Relaxed structures: Pd2TeSeS2

Biaxial strain was applied to Pd2TeSeS2 in the (001) plane. Positive strain is tensile. Indices refer to the conventional cell of the ordered crystal (P1). The atoms and the rest of the lattice relaxed, so that the only stress is the imposed one.

Pd2TeSeS2 (P1), relaxed in r2SCAN (VASP):
24
Lattice="-0.203 8.1894 0.0044 8.1887 -0.0023 -0.0054 -3.9931 -4.0872 -8.2382" pbc="T T T"
Pd 1.93 -2.189 -8.165
Pd -2.171 -2.11 -8.221
Pd 1.715 2.002 -8.222
S 3.996 -3.188 -7.622
S -0.229 0.834 -7.587
Se -1.208 4.019 -7.547
Te 3.047 -0.012 -7.374
Te -1.914 -1.067 -4.99
S 5.335 2.181 -4.798
Se 2.114 3.083 -4.805
S 1.263 -1.942 -4.714
Pd 4.217 0.205 -4.155
Pd 0.221 0.102 -4.145
Pd 4.224 4.119 -4.076
Pd 0.04 4.2 -4.122
S 2.197 1.253 -3.501
Se -1.02 2.095 -3.476
S 6.216 5.203 -3.483
Te 2.984 6.211 -3.221
Te -0.335 7.198 -0.898
S 0.75 3.953 -0.659
S 4.835 -0.095 -0.593
Se 3.914 3.074 -0.644
Pd 1.796 5.984 -0.089

Pd2TeSeS2 (P1), relaxed in PBEsol (VASP):
24
Lattice="-0.1997 8.1527 -0.0004 8.1439 -0.0001 -0.0023 -3.975 -4.0659 -7.6513" pbc="T T T"
Pd 1.93 -2.18 -7.571
Pd -2.151 -2.09 -7.617
Pd 1.709 2.01 -7.553
S 3.986 -3.163 -7.036
S -0.233 0.835 -7.005
Se -1.211 3.994 -6.958
Te 3.051 -0.014 -6.763
Te -1.883 -1.066 -4.734
S 5.297 2.194 -4.523
Se 2.082 3.085 -4.514
S 1.227 -1.937 -4.391
Pd 4.156 0.208 -4.011
Pd 0.206 0.097 -3.77
Pd 4.191 4.098 -3.772
Pd 0.026 4.185 -3.809
S 2.189 1.24 -3.22
S 6.164 5.181 -3.189
Se -1.042 2.093 -3.15
Te 2.991 6.21 -2.936
Te -0.345 7.153 -0.915
Se 3.915 3.057 -0.662
S 0.757 3.927 -0.688
S 4.839 -0.096 -0.556
Pd 1.808 5.952 -0.159

Pd2TeSeS2 (P1), -1% biaxial strain in the (001) plane, relaxed in r2SCAN (VASP):
24
Lattice="-0.2009 8.1076 0.0087 8.1069 -0.0022 -0.0101 -3.9474 -4.0507 -8.3951" pbc="T T T"
Pd -2.165 -2.099 -8.379
Pd 1.681 1.977 -8.384
Pd 1.898 -2.175 -8.315
S 3.941 -3.184 -7.757
S -0.247 0.811 -7.716
Se -1.199 3.969 -7.683
Te 3.019 -0.012 -7.505
Te -1.877 -1.075 -5.092
S 5.313 2.165 -4.907
Se 2.115 3.042 -4.907
S 1.292 -1.918 -4.82
Pd 0.244 0.101 -4.235
Pd 4.198 0.205 -4.228
Pd 4.205 4.08 -4.15
Pd 0.066 4.162 -4.198
S 2.2 1.253 -3.557
Se -0.999 2.07 -3.54
S 6.183 5.164 -3.529
Te 2.963 6.148 -3.263
Te -0.352 7.139 -0.93
Se 3.858 3.054 -0.657
S 0.706 3.903 -0.684
S 4.755 -0.095 -0.625
Pd 1.755 5.919 -0.091

Pd2TeSeS2 (P1), -1% biaxial strain in the (001) plane, relaxed in PBEsol (VASP):
24
Lattice="-0.1977 8.0712 0.0013 8.0623 -0.0001 0.0032 -3.9404 -4.027 -7.7835" pbc="T T T"
Pd 1.892 -2.167 -7.686
Pd -2.152 -2.084 -7.748
Pd 1.672 1.977 -7.682
S 3.925 -3.157 -7.139
S -0.261 0.81 -7.112
Se -1.216 3.937 -7.077
Te 3.013 -0.021 -6.856
Te -1.849 -1.06 -4.826
S 5.265 2.186 -4.611
Se 2.073 3.061 -4.595
S 1.239 -1.906 -4.468
Pd 4.126 0.212 -4.084
Pd 0.039 4.155 -3.862
Pd 0.217 0.104 -3.834
Pd 4.163 4.071 -3.833
S 2.187 1.245 -3.268
Se -1.032 2.078 -3.201
S 6.117 5.151 -3.216
Te 2.969 6.162 -2.965
Te -0.359 7.082 -0.945
Se 3.862 3.024 -0.671
S 0.718 3.867 -0.708
S 4.771 -0.103 -0.576
Pd 1.771 5.877 -0.17

Pd2TeSeS2 (P1), -0.5% biaxial strain in the (001) plane, relaxed in r2SCAN (VASP):
24
Lattice="-0.2019 8.1485 0.0067 8.1478 -0.0022 -0.0081 -3.9699 -4.0694 -8.3158" pbc="T T T"
Pd -2.169 -2.106 -8.298
Pd 1.697 1.987 -8.303
Pd 1.913 -2.184 -8.238
S 3.968 -3.187 -7.69
S -0.24 0.822 -7.651
Se -1.205 3.992 -7.615
Te 3.033 -0.014 -7.44
Te -1.895 -1.07 -5.039
S 5.325 2.175 -4.852
Se 2.117 3.064 -4.856
S 1.278 -1.929 -4.767
Pd 0.234 0.102 -4.189
Pd 4.209 0.207 -4.19
Pd 0.054 4.181 -4.162
Pd 4.216 4.102 -4.111
S 2.2 1.254 -3.528
Se -1.007 2.083 -3.508
S 6.202 5.184 -3.506
Te 2.975 6.181 -3.242
Te -0.345 7.167 -0.914
S 0.728 3.927 -0.672
S 4.795 -0.096 -0.609
Se 3.885 3.062 -0.649
Pd 1.774 5.951 -0.093

Pd2TeSeS2 (P1), -0.5% biaxial strain in the (001) plane, relaxed in PBEsol (VASP):
24
Lattice="-0.1987 8.1119 -0.0009 8.1031 -0.0001 0.0013 -3.9585 -4.0452 -7.7226" pbc="T T T"
Pd -2.153 -2.088 -7.688
Pd 1.91 -2.175 -7.633
Pd 1.687 1.994 -7.622
S 3.954 -3.162 -7.091
S -0.251 0.824 -7.064
Se -1.215 3.965 -7.022
Te 3.031 -0.017 -6.815
Te -1.864 -1.062 -4.784
S 5.282 2.193 -4.571
Se 2.078 3.073 -4.557
S 1.233 -1.919 -4.43
Pd 4.142 0.212 -4.054
Pd 0.212 0.103 -3.803
Pd 4.177 4.086 -3.803
Pd 0.034 4.172 -3.838
S 2.191 1.243 -3.245
Se -1.038 2.087 -3.177
S 6.141 5.169 -3.207
Te 2.98 6.189 -2.955
Te -0.355 7.118 -0.932
Se 3.888 3.04 -0.665
S 0.737 3.896 -0.698
S 4.804 -0.101 -0.567
Pd 1.787 5.916 -0.167

Pd2TeSeS2 (P1), +0.5% biaxial strain in the (001) plane, relaxed in r2SCAN (VASP):
24
Lattice="-0.2039 8.2304 0.0028 8.2297 -0.0022 -0.0003 -4.0187 -4.1062 -8.1729" pbc="T T T"
Pd -2.177 -2.116 -8.155
Pd 1.728 2.014 -8.154
Pd 1.942 -2.196 -8.103
S 4.02 -3.191 -7.565
S -0.223 0.844 -7.535
Se -1.215 4.043 -7.491
Te 3.056 -0.013 -7.319
Te -1.933 -1.066 -4.947
Se 2.113 3.102 -4.76
S 1.25 -1.954 -4.667
S 5.346 2.188 -4.746
Pd 0.209 0.102 -4.108
Pd 4.226 0.205 -4.119
Pd 0.027 4.22 -4.09
Pd 4.233 4.138 -4.043
S 2.194 1.253 -3.478
S 6.232 5.222 -3.462
Se -1.032 2.106 -3.449
Te 2.993 6.241 -3.202
Te -0.325 7.229 -0.882
S 4.874 -0.094 -0.577
Se 3.941 3.086 -0.637
S 0.77 3.979 -0.646
Pd 1.817 6.016 -0.085

Pd2TeSeS2 (P1), +0.5% biaxial strain in the (001) plane, relaxed in PBEsol (VASP):
24
Lattice="-0.2007 8.1934 -0.001 8.1845 -0.0001 -0.0059 -3.9915 -4.0856 -7.5771" pbc="T T T"
Pd 1.953 -2.184 -7.506
Pd -2.147 -2.092 -7.542
Pd 1.732 2.028 -7.483
S 4.02 -3.163 -6.978
S -0.213 0.847 -6.943
Se -1.205 4.023 -6.891
Te 3.072 -0.01 -6.709
Te -1.904 -1.069 -4.683
S 5.31 2.194 -4.474
Se 2.084 3.097 -4.471
S 1.219 -1.954 -4.351
Pd 4.167 0.204 -3.969
Pd 0.016 4.2 -3.779
Pd 0.198 0.092 -3.734
Pd 4.202 4.111 -3.741
S 2.187 1.238 -3.192
S 6.184 5.195 -3.171
Se -1.049 2.1 -3.121
Te 2.999 6.232 -2.917
Te -0.333 7.189 -0.898
Se 3.943 3.074 -0.659
S 0.778 3.958 -0.678
S 4.876 -0.09 -0.546
Pd 1.83 5.988 -0.151

Pd2TeSeS2 (P1), +1% biaxial strain in the (001) plane, relaxed in r2SCAN (VASP):
24
Lattice="-0.2049 8.2713 -0.0005 8.2706 -0.0022 0.0029 -4.0417 -4.1238 -8.099" pbc="T T T"
Pd -2.179 -2.119 -8.076
Pd 1.746 2.03 -8.08
Pd 1.959 -2.201 -8.029
S 4.048 -3.193 -7.501
S -0.212 0.858 -7.475
Se -1.216 4.069 -7.426
Te 3.072 -0.009 -7.255
Te -1.952 -1.066 -4.901
S 5.357 2.195 -4.694
Se 2.111 3.119 -4.712
S 1.237 -1.968 -4.617
Pd 0.196 0.101 -4.067
Pd 4.234 0.204 -4.087
Pd 0.013 4.238 -4.055
Pd 4.241 4.156 -4.008
S 2.191 1.252 -3.453
Se -1.045 2.118 -3.42
S 6.247 5.242 -3.44
Te 3.001 6.271 -3.183
Te -0.315 7.261 -0.87
S 4.914 -0.091 -0.561
Se 3.97 3.099 -0.629
S 0.792 4.005 -0.632
Pd 1.839 6.05 -0.085

Pd2TeSeS2 (P1), +1% biaxial strain in the (001) plane, relaxed in PBEsol (VASP):
24
Lattice="-0.2017 8.2342 -0.0039 8.2252 -0.0001 -0.0048 -4.0124 -4.1032 -7.4833" pbc="T T T"
Pd 1.977 -2.182 -7.422
Pd -2.141 -2.089 -7.449
Pd 1.756 2.053 -7.39
S 4.055 -3.158 -6.895
S -0.192 0.864 -6.856
Se -1.195 4.058 -6.804
Te 3.094 0 -6.634
Te -1.931 -1.077 -4.619
S 5.317 2.192 -4.414
Se 2.077 3.105 -4.419
S 1.203 -1.974 -4.302
Pd 4.169 0.197 -3.914
Pd 0.181 0.084 -3.682
Pd 4.205 4.12 -3.699
Pd -0.002 4.212 -3.739
S 2.177 1.235 -3.151
Se -1.067 2.105 -3.08
S 6.195 5.206 -3.136
Te 2.998 6.251 -2.89
Te -0.315 7.229 -0.883
Se 3.977 3.098 -0.658
S 0.805 3.993 -0.671
S 4.918 -0.081 -0.537
Pd 1.859 6.029 -0.142

Pd2TeSeS2 (P1), +1% biaxial strain in the (001) plane, other dimensions held, relaxed in r2SCAN (VASP):
24
Lattice="-0.2049 8.2713 0.0084 8.2707 -0.0022 -0.0058 -4.0327 -4.1322 -8.2441" pbc="T T T"
Pd 1.961 -2.211 -8.179
Pd -2.178 -2.13 -8.223
Pd 1.747 2.019 -8.229
S 4.05 -3.205 -7.655
S -0.21 0.849 -7.615
Se -1.215 4.059 -7.568
Te 3.073 -0.02 -7.401
Te -1.944 -1.067 -4.975
S 5.366 2.193 -4.771
Se 2.124 3.118 -4.783
S 1.25 -1.969 -4.693
Pd 4.248 0.201 -4.155
Pd 0.209 0.099 -4.148
Pd 0.025 4.236 -4.124
Pd 4.253 4.154 -4.078
S 2.203 1.248 -3.527
Se -1.03 2.114 -3.495
S 6.261 5.24 -3.513
Te 3.013 6.268 -3.245
Te -0.322 7.259 -0.867
S 4.905 -0.093 -0.57
Se 3.961 3.097 -0.626
S 0.784 4.004 -0.626
Pd 1.83 6.048 -0.076

Pd2TeSeS2 (P1), +1% biaxial strain in the (001) plane, other dimensions held, relaxed in PBEsol (VASP):
24
Lattice="-0.2017 8.2342 -0.0016 8.2252 -0.0001 -0.0012 -4.0157 -4.1055 -7.6508" pbc="T T T"
Pd 1.961 -2.192 -7.573
Pd -2.159 -2.099 -7.611
Pd 1.739 2.037 -7.567
S 4.038 -3.172 -7.062
S -0.213 0.862 -7.028
Se -1.219 4.045 -6.976
Te 3.076 -0.008 -6.783
Te -1.919 -1.069 -4.712
S 5.325 2.2 -4.494
Se 2.091 3.117 -4.493
S 1.216 -1.966 -4.371
Pd 4.185 0.202 -3.994
Pd 0.193 0.091 -3.776
Pd 4.219 4.129 -3.773
Pd 0.011 4.219 -3.814
S 2.19 1.235 -3.24
Se -1.051 2.109 -3.171
S 6.209 5.214 -3.218
Te 3.013 6.26 -2.958
Te -0.33 7.222 -0.895
S 0.791 3.983 -0.658
Se 3.963 3.084 -0.642
S 4.908 -0.087 -0.533
Pd 1.843 6.022 -0.151
